Fe14CoPd (I4/mmm)

Fe14CoPd was built from Fe7Co (P4/mmm) by replacing 50% of the Co by Ni in an ordered pattern, then replacing Ni by Pd.

The geometry is from PBEsol (VASP, 500 eV cutoff) under symmetry constraints. Single-point runs followed with r2SCAN (VASP). Values from the machine-learned potential MACE-MPA-0 follow a separate relaxation.

Computing times, on virtual CPUs of a shared Intel Xeon server
Method | k-points | One run
PBEsol (VASP) | 6×6×6 | 3.8 min on 8 CPUs
r2SCAN (VASP) | 6×6×6 | 7.8 min on 12 CPUs
MACE-MPA-0 | n/a | under 1 s on 1 CPU
One run is the wall time to compute the 16-atom cell from scratch, at fixed geometry with those k-points, plus any analysis of its bands, orbitals and charges, which differs between methods.

The density of states is a broadened average over interpolated bands, and can be 20% or more from the value at the Fermi level itself. The spins were started parallel, and another order may lie lower.

{"space_group": "I4/mmm (No. 139)", "abc_angstrom": [5.662, 5.662, 11.333], "angles": [90, 90, 90], "sites": [["Fe", "4d", 0, 0.5, 0.25], ["Fe", "4c", 0, 0.5, 0], ["Fe", "4e", 0, 0, 0.2533], ["Fe", "16m", 0.2427, 0.2427, 0.1275], ["Pd", "2b", 0, 0, 0.5], ["Co", "2a", 0, 0, 0]]}

At 0 K, MACE-MPA-0 finds no imaginary vibration in a supercell of 64 atoms. In PBEsol it is unstable against its elements.

Property | PBEsol | MACE-MPA-0 | r2SCAN
Formation energy (eV/atom) | 0.029 | 0.021 | n/a
Spin moment per atom (μB) | 2.28 | n/a | 2.45
Volume per atom (Å³) | 11.36 | 12.11 | n/a
Bulk modulus (GPa) | n/a | 189 | n/a
Density of states within 0.4 eV of E_F (states/eV per atom) | 0.87 | n/a | 0.54

It has no band gap in PBEsol, and the states at the Fermi level are mainly Fe d.